Tetragonal VHfCN from first principles

This crystal was derived from TiHfCN (I-4m2; itself made from HfN by substitution) by replacing Ti by V.

Method
The DFT code relaxed the cell in r2SCAN, with the DFT code's soft PAW datasets, plane waves to 500 eV, Gaussian smearing of 0.1 eV. A copy was also relaxed with the hybrid HSE06, PBEsol and the machine-learned potential MACE-MPA-0.

Computing times, on virtual CPUs of a shared AMD EPYC server
Method | k-points | One run
r2SCAN | 11×11×11 | 1.7 min on 1 CPU
PBEsol | 11×11×11 | 56 s on 1 CPU
r2SCAN+SOC | 11×11×11 | 2 min on 2 CPUs
HSE06 | 9×9×9 | 78 s on 8 CPUs
HISS | 9×9×9 | 93 s on 8 CPUs
MACE-MPA-0 | n/a | under 1 s on 1 CPU
PBEsol+DMFT (w2dynamics) | 12×12×12 | not given
One run is the wall time to compute the 8-atom cell from scratch, at fixed geometry with those k-points, plus any analysis of its bands, orbitals and charges, which differs between methods. DMFT's k-points and times are for primitive cells, which can have fewer atoms, and one run covers its bands and all the iterations of its loop.

The formation energy's elemental references include diamond-cubic C. HSE06 tends to make a metal's bands too wide and its moments too large, so a GGA is often nearer to measurement. The density of states is a broadened average over interpolated bands, and can be 20% or more from the value at the Fermi level itself.

Structure
The crystal is tetragonal, I-4m2 (No. 119), with a = 4.390 Å, c = 8.819 Å. Its sites are C 2b (0, 0, 1/2), 2d (1/2, 0, 1/4); N 2a (0, 0, 0), 2c (0, 1/2, 1/4); V 4f (1/2, 0, 0.018); Hf 4e (0, 0, 0.248).

Stability
At 0 K, PBEsol finds an imaginary vibration in a supercell of 512 atoms, which may only come from too few k-points.

Properties
Property | Method and value
Formation energy (eV/atom) | r2SCAN gives −1.113, HSE06 gives −1.000, PBEsol gives −1.047, MACE-MPA-0 gives −1.024
Volume per atom (Å³) | r2SCAN gives 10.62, HSE06 gives 10.52, PBEsol gives 10.41, MACE-MPA-0 gives 10.70
Bulk modulus (GPa) | PBEsol gives 274
Density of states at E_F (states/eV per atom) | r2SCAN gives 0.42, HSE06 gives 0.31, PBEsol gives 0.44
Shear modulus (GPa) | PBEsol gives 189
Debye temperature from elasticity (K) | PBEsol gives 650
Highest phonon at Γ (cm⁻¹) | PBEsol gives 742, MACE-MPA-0 gives 669

It has no band gap in r2SCAN, and the states at the Fermi level are mainly V d. It has none in HSE06 or HISS either. Dynamical mean-field theory (PBEsol+DMFT in w2dynamics; U = 5.8 eV and J = 0.64 eV on V d; a static U of 6 eV on N p) describes the paramagnet at 600 K. Such results depend on U and J, and some true Mott insulators stay metals. The paramagnet is a Fermi liquid. It has a mass enhancement of 1.4 and no large unscreened d moment.